Relaxed structures: SnO

In a sheet of SnO, every Sn atom was replaced by Mg, Ni, Cu or Pb. Each began in the structure of SnO, and the atoms and the in-plane lattice relaxed within its symmetry.

A sheet of MgO, unstable to distortion according to a learned potential, relaxed in PBEsol (Quantum ESPRESSO):
4
Lattice="3.9737 0 0 0 3.9737 0 0 0 15.3753" pbc="T T F"
O 0 0 7.688
Mg 1.987 0 7.688
Mg 0 1.987 7.688
O 1.987 1.987 7.688

A sheet of CuO, relaxed in PBEsol (Quantum ESPRESSO):
4
Lattice="3.8185 0 0 0 3.8185 0 0 0 15.2849" pbc="T T F"
Cu 1.909 0 7.407
O 0 0 7.642
O 1.909 1.909 7.642
Cu 0 1.909 7.878

A sheet of PbO, relaxed in PBEsol (Quantum ESPRESSO):
4
Lattice="3.9669 0 0 0 3.9669 0 0 0 15.4255" pbc="T T F"
Pb 1.983 0 6.519
O 0 0 7.713
O 1.983 1.983 7.713
Pb 0 1.983 8.906

A sheet of PbO, held on the lattice of SnO, relaxed in PBEsol (Quantum ESPRESSO):
4
Lattice="3.7812 0 0 0 3.7812 0 0 0 15.3239" pbc="T T F"
Pb 1.891 0 6.4
O 0 0 7.662
O 1.891 1.891 7.662
Pb 0 1.891 8.924
